Crystal record: Mg3Ru (P63/mmc)

The starting structure is a calculated one from the Open Quantum Materials Database.

We optimised the atoms and lattice with plane-wave PBEsol, keeping the symmetry. For comparison we relaxed it with the hybrid HSE06 and the machine-learned potential MACE-MPA-0.

Computing times, on virtual CPUs of a shared AMD EPYC server
Method | k-points | One run
PBEsol | 8×8×8 | 32 s on 1 CPU
r2SCAN | 8×8×8 | 46 s on 1 CPU
HSE03 | 7×7×7 | 47 s on 6 CPUs
HSE06 | 7×7×7 | 46 s on 6 CPUs
MACE-MPA-0 | n/a | under 1 s on 1 CPU
PBEsol+DMFT (w2dynamics) | 8×8×8 | not given
One run is the wall time to compute the 8-atom cell from scratch, at fixed geometry with those k-points, plus any analysis of its bands, orbitals and charges, which differs between methods. DMFT's k-points and times are for primitive cells, which can have fewer atoms, and one run covers its bands and all the iterations of its loop.

The resistivity is only the part that phonons cause in a perfect, ordered crystal, by the Boltzmann equation with harmonic phonons and no thermal expansion. In tests, half of 74 compounds measured 1.1 to 2 times r2SCAN's value, or 1.2 to 2.1 times PBEsol's, in part from their defects. A quarter measured more, carbides often several times as much, and a few about a third less than was computed. The mean over directions is the inverse of the mean conductivity, and is near a polycrystal's value. HSE06 tends to make a metal's bands too wide and its moments too large, so a GGA is often nearer to measurement. The density of states is a broadened average over interpolated bands, and can be 20% or more from the value at the Fermi level itself.

Property | PBEsol | HSE06 | MACE-MPA-0
Formation energy (eV/atom) | 0.075 | 0.020 | 0.003
Volume per atom (Å³) | 17.23 | 17.31 | 17.50
Resistivity from phonons at 300 K (mean over directions), in μΩ cm | 30.6 | n/a | n/a
Bulk modulus (GPa) | 77 | n/a | 73
Density of states at E_F (states/eV per atom) | 0.60 | 0.41 | n/a
Shear modulus (GPa) | 34 | n/a | 28

It has no band gap in PBEsol. It has none in HSE03 or HSE06 either. Dynamical mean-field theory (PBEsol+DMFT in w2dynamics; U = 4.7 eV and J = 0.62 eV on Ru d) describes the paramagnet at 600 K. Such results depend on U and J. The paramagnet is a Fermi liquid. It has a mass enhancement of 1.2 and no large unscreened d moment.

At 0 K, PBEsol finds no imaginary vibration in a supercell of 96 atoms, though r2SCAN in a DFT program finds an imaginary vibration in a supercell of 216 atoms, which may only come from too few k-points. In PBEsol it is unstable against its elements.

The crystal is hexagonal, P63/mmc (No. 194), with a = 5.859 Å, c = 4.635 Å. Its sites are Mg 6h (0.3506, 0.1753, 1/4); Ru 2c (1/3, 2/3, 1/4).